Ge9C (R3m)

This crystal was modelled from Ge9Si (R3m; itself made from Ge by substitution) by replacing Si by C.

Structure relaxed by PBEsol in our DFT code.

Computing times, on virtual CPUs of a shared Intel Xeon (Granite Rapids) server
Method | k-points | One run
PBEsol (our DFT code) | 9×9×9 | 5.2 min on 2 CPUs
r2SCAN (VASP) | 9×9×9 | not given
One run is the wall time to compute the 10-atom cell from scratch, at fixed geometry with those k-points, plus any analysis of its bands, orbitals and charges, which differs between methods.

The density of states is a broadened average over interpolated bands, and can be 20% or more from the value at the Fermi level itself. The formation energy's elemental references include diamond-cubic C.

The crystal is trigonal (R3m). Its primitive cell in POSCAR format:
Ge9C
1.0
-3.8765 0 0
1.9382 -3.3571 0
1.9382 1.119 15.8716
C Ge
1 9
Direct
0.7023 0.3511 0.0534
0.013 0.0065 0.0195
0.7856 0.3928 0.1784
0.4905 0.7453 0.2358
0.5927 0.7964 0.3891
0.297 0.1485 0.4455
0.3996 0.1998 0.5993
0.1034 0.5517 0.6552
0.2062 0.6031 0.8093
0.9097 0.9549 0.8646

Method | Formation energy (eV/atom) | Volume per atom (Å³) | Density of states at E_F (states/eV per atom)
PBEsol | 0.277 | 20.65 | 0.08

It has no band gap in PBEsol, and the states at the Fermi level are mainly Ge p.

In PBEsol it is unstable against its elements.